Crystal record: SrCuZnAs2 (C2)

SrCuZnAs2 was modelled from SrPdZnAs2 (I-4m2) by replacing Pd by Cu, then rearranging the Zn and Cu atoms into a pattern of space group C2.

Method
r2SCAN: meta-GGA DFT (VASP), gave the structure
PBEsol: plane-wave DFT (GPAW), relaxed for itself
PET-OMAD-S: machine-learned potential, relaxed for itself

Computing times, on virtual CPUs of a shared Intel Xeon server
Method | k-points | One run
r2SCAN (VASP) | 6×6×6 | not given
r2SCAN (GPAW) | 6×6×6 | 22 min on 8 CPUs
PBEsol (GPAW) | 6×6×6 | 8.8 min on 8 CPUs
PET-OMAD-S | n/a | under 1 s on 1 CPU
One run is the wall time to compute the 15-atom cell from scratch, at fixed geometry with those k-points, plus any analysis of its bands, orbitals and charges, which differs between methods.

The density of states is a broadened average over interpolated bands, and can be 20% or more from the value at the Fermi level itself. The k-mesh alone can make changes of about 3% in the density of states, so its trend here is hardly resolved.

Structure
The crystal is monoclinic (C2). Its primitive cell in extended XYZ format, in Å:
15
Lattice="-4.045 -4.045 0.0071 2.0173 2.0173 6.2938 -4.0184 8.0633 -0.0036" pbc="T T T"
Zn -4.025 6.042 3.147
Zn -3.991 1.963 3.15
Zn -6.087 4.059 3.15
Cu 0 2.018 3.147
Cu -1.995 4.012 3.147
Cu -2.04 0.012 3.15
As -0.054 0.023 4.631
As -4.019 4.01 4.634
As 0.002 3.978 4.611
As -6.038 1.992 1.667
As -1.961 2.015 1.682
As -2.05 -1.974 1.669
Sr -0.009 0.009 0
Sr -4.022 4.022 0
Sr -4.033 -0.012 0.004

Properties
Method | Formation energy (eV/atom) | Volume per atom (Å³) | Bulk modulus (GPa) | Density of states within 0.4 eV of E_F (states/eV per atom)
r2SCAN | −0.647 | 20.52 | n/a | 0.35
PBEsol | −0.542 | 19.78 | n/a | 0.33
PET-OMAD-S | −0.546 | 19.76 | 61 | n/a

It has no band gap in r2SCAN, and the states at the Fermi level are mainly As p and Cu d.

Stability
At 0 K, PET-OMAD-S finds no imaginary vibration in a supercell of 60 atoms.